Magnetic moments of Gd2Ir3Si5 (Ibam)

The starting structure is that of Eu2Pt3Si5 (Ibam), with Eu replaced by Gd, and Pt replaced by Ir.

Method
VASP relaxed the atoms and the lattice in PBE+U, with PBE PAW potentials (Si, Gd, Ir), a 520 eV cutoff, Gaussian smearing of 0.1 eV, U = 6 eV on Gd f and 5×5×5 k-points along the computed cell's own vectors. The spins are collinear and spin–orbit coupling is left out, so no moment has an orbital part. An atom's moment is the part within a sphere round it, so the atoms' moments needn't add up to the cell's. In a test, a search of spin orders like the one below ended with antiparallel spins for three in four known antiferromagnets, and with parallel ones for seven in eight ferromagnets.

Computing times, on virtual CPUs of a shared server
Method | k-points | Work | Runs | Total CPU time
PBE+U (VASP) | 5×5×5 | 1 cell of 20 atoms, relaxed | 6 | 40 h
A total includes any relaxation, mostly from another method's geometry, and further runs for band edges, spin states, other properties or references, whose cells and meshes can differ.

The PBE+U formation energy is against the pure elements, each relaxed by the same method, and has no fitted corrections. In a test on known compounds, such values lay typically 0.05 eV per atom from measured enthalpies, and over 0.18 in one case of ten. It doesn't show whether the crystal is stable against other compounds.

Results
Net spin moment of the 20-atom cell: PBE+U gives 0.00 μB
Formation energy: PBE+U gives −0.958 eV/atom
Volume: PBE+U gives 16.94 Å³ per atom

In PBE+U the state given has antiparallel spins that cancel, and no gap or one of under 0.1 eV. Its spins started with sizes of 7 μB on Gd. The crystal was first relaxed from a start with parallel spins, and two other patterns of signs were then tried at that geometry. The lower lay 3 meV per atom of Gd below the first state, so it was relaxed in its turn and is the one given. The first had parallel spins, with a net moment of 28.47 μB for this cell. So small a difference leaves the true order open. The relaxation kept the symmetry of the atoms and their starting spins. Any distortions of under 0.02 Å were then averaged out.

Structure
The crystal is orthorhombic (Ibam). Its 20-atom cell in JSON:
{"lattice_angstrom": [[-5.0043, 5.7688, 2.9339], [5.0043, -5.7688, 2.9339], [5.0043, 5.7688, -2.9339]], "species": ["Si", "Si", "Si", "Si", "Si", "Si", "Si", "Si", "Si", "Si", "Gd", "Gd", "Gd", "Gd", "Ir", "Ir", "Ir", "Ir", "Ir", "Ir"], "fractional": [[0.75, 0.75, 0.0], [0.25, 0.25, 0.0], [0.0239, 0.75, 0.2739], [0.4761, 0.75, 0.7261], [0.9761, 0.25, 0.7261], [0.5239, 0.25, 0.2739], [0.6061, 0.1552, 0.7613], [0.3939, 0.8448, 0.2387], [0.1061, 0.3448, 0.4509], [0.8939, 0.6552, 0.5491], [0.8696, 0.2303, 0.0998], [0.1304, 0.7697, 0.9002], [0.3696, 0.2697, 0.6393], [0.6304, 0.7303, 0.3607], [0.75, 0.25, 0.5], [0.25, 0.75, 0.5], [0.6396, 0.3869, 0.0265], [0.3604, 0.6131, 0.9735], [0.1396, 0.1131, 0.2526], [0.8604, 0.8869, 0.7474]]}

Spin moments in μB, in the same order of atoms:
PBE+U: 0.00 0.00 0.00 0.00 0.00 0.00 0.00 0.00 0.00 0.00 6.90 −6.90 6.90 −6.90 0.00 0.00 0.00 0.00 0.00 0.00